PbSn2ZnS4 (Cm)

The starting structure is that of PbSnSeTe (R3m), with Se replaced by S and Te replaced by S and half of the Pb replaced by Zn in one ordered arrangement.

How was it computed?
r2SCAN: meta-GGA DFT (our DFT code), gave the structure
HSE06: hybrid DFT (our DFT code), relaxed for itself
PBEsol: plane-wave DFT (our DFT code), relaxed for itself

Computing times, on virtual CPUs of a shared AMD EPYC server
Method | k-points | One run
r2SCAN (our DFT code) | 6×6×4 | 1.9 min on 1 CPU
PBEsol (our DFT code) | 6×6×4 | 51 s on 1 CPU
r2SCAN-L (VASP) | 6×6×4 | not given
r2SCAN+SOC (our DFT code) | 6×6×4 | 84 s on 2 CPUs
HSE06 (our DFT code) | 4×4×3 | 61 s on 2 CPUs
HSEsol (our DFT code) | 4×4×3 | 89 s on 1 CPU
One run is the wall time to compute the 8-atom cell from scratch, at fixed geometry with those k-points, plus any analysis of its bands, orbitals and charges, which differs between methods. Semilocal runs correct the energies, forces and stresses of HSE06 (our DFT code) and HSEsol (our DFT code) for a coarse k-mesh, and a single run's time leaves them out.

Spin-orbit coupling is left out of the properties listed below, though the crystal holds Pb. The formation energy's elemental references include the S8 molecule. The HSE06 k-mesh is coarse, which can put its gap about 0.05 eV off.

What does the calculation predict?
Property | Method and value
Band gap (eV) | r2SCAN gives 1.33, HSE06 gives 1.62, PBEsol gives 0.70
Formation energy (eV/atom) | r2SCAN gives −0.613, HSE06 gives −0.547, PBEsol gives −0.533
Volume per atom (Å³) | r2SCAN gives 25.67, HSE06 gives 25.77, PBEsol gives 24.00
Mean static permittivity | r2SCAN gives 22.4

In r2SCAN the gap is indirect.

What is known of its stability?
At 0 K, r2SCAN finds no imaginary vibration at the zone centre.

Where are the atoms?
The crystal is monoclinic (Cm). Its primitive cell in JSON:
{"lattice_angstrom": [[1.8914, 1.9853, -7.5181], [1.8914, -1.9853, -7.5181], [-6.8976, 0.0, 0.0721]], "species": ["S", "S", "S", "S", "Zn", "Sn", "Sn", "Pb"], "fractional": [[0.1221, 0.1221, 0.3901], [0.4055, 0.4055, 0.2417], [0.5788, 0.5788, 0.8051], [0.8277, 0.8277, 0.6437], [0.5476, 0.5476, 0.4584], [0.7934, 0.7934, 0.2565], [0.2301, 0.2301, 0.7481], [0.9948, 0.9948, 0.9564]]}